InYTeSe (Ima2)

InYTeSe was built from InGaSe2 (I4/mcm) by replacing 50% of the Se by Te in an ordered pattern, then replacing Ga by Y.

The geometry is from r2SCAN (our DFT code, 500 eV cutoff) under symmetry constraints. Values from PBEsol (our DFT code) and the machine-learned potential SevenNet-l3i5 follow a separate relaxation.

Computing times, on virtual CPUs of a shared Intel Xeon (Granite Rapids) server
Method | k-points | One run
r2SCAN (our DFT code) | 7×7×7 | 2.9 min on 4 CPUs
r2SCAN (VASP) | 7×7×7 | not given
PBEsol (our DFT code) | 7×7×7 | 5.1 min on 1 CPU
SevenNet-l3i5 | n/a | under 1 s on 1 CPU
One run is the wall time to compute the 8-atom cell from scratch, at fixed geometry with those k-points, plus any analysis of its bands, orbitals and charges, which differs between methods.

The cell's proportions changed by 28% as it relaxed. A machine-learned potential finds that this structure, once disturbed, distorts and gains at least 101 meV per atom. Spin-orbit coupling is left out of the properties listed below, though the crystal holds Te.

Property | r2SCAN | PBEsol | SevenNet-l3i5
Band gap (eV) | 0.31 | 0.00 | n/a
Formation energy (eV/atom) | −1.107 | −0.934 | −0.958
Volume per atom (Å³) | 30.25 | 26.97 | 30.25
Harmonic-mean electron mass (m_e) | 0.504 | n/a | n/a
Harmonic-mean hole mass (m_e) | 0.23 | n/a | n/a

In r2SCAN the gap is indirect; the valence edge is mainly In s and Te p; the conduction edge is mainly Y d and In p.

At 0 K, SevenNet-l3i5 finds a vibration that is very soft or unstable.

The crystal is orthorhombic (Ima2). Its primitive cell in extended XYZ format, in Å:
8
Lattice="-3.8351 -3.8608 4.0858 -3.8351 3.8608 -4.0858 3.8351 -3.8608 -4.0858" pbc="T T T"
Y -1.918 -0.365 -4.086
Y -1.918 -4.225 0
Se 0 -1.215 -5.819
Se -3.835 -1.215 -2.353
Te -3.835 -2.243 1.431
Te 0 -2.243 -1.431
In -1.918 -0.037 0
In -5.753 -0.037 0